Relaxed structures: LaPrZn6Si4

Biaxial strain was applied to LaPrZn6Si4 in the (0001) plane. Positive strain is tensile. The atoms and the rest of the lattice relaxed, so that the only stress is the imposed one.

LaPrZn6Si4 (P6/mmm), -2.4% biaxial strain in the (0001) plane, spin-polarized, relaxed in PBEsol:
{"group": "P6/mmm", "cell": {"a": 5.329, "c": 8.225}, "sites": [["La", "1b", 0, 0, 0.5], ["Pr", "1a", 0, 0, 0], ["Si", "2c", "1/3", "2/3", 0], ["Si", "2d", "1/3", "2/3", 0.5], ["Zn", "6i", 0, 0.5, 0.2482]]}

LaPrZn6Si4 (P6/mmm), -1.2% biaxial strain in the (0001) plane, spin-polarized, relaxed in PBEsol:
{"group": "P6/mmm", "cell": {"a": 5.394, "c": 8.13}, "sites": [["La", "1b", 0, 0, 0.5], ["Pr", "1a", 0, 0, 0], ["Si", "2c", "1/3", "2/3", 0], ["Si", "2d", "1/3", "2/3", 0.5], ["Zn", "6i", 0, 0.5, 0.2484]]}

LaPrZn6Si4 (P6/mmm), +1.2% biaxial strain in the (0001) plane, spin-polarized, relaxed in PBEsol:
{"group": "P6/mmm", "cell": {"a": 5.525, "c": 7.944}, "sites": [["La", "1b", 0, 0, 0.5], ["Pr", "1a", 0, 0, 0], ["Si", "2c", "1/3", "2/3", 0], ["Si", "2d", "1/3", "2/3", 0.5], ["Zn", "6i", 0, 0.5, 0.249]]}
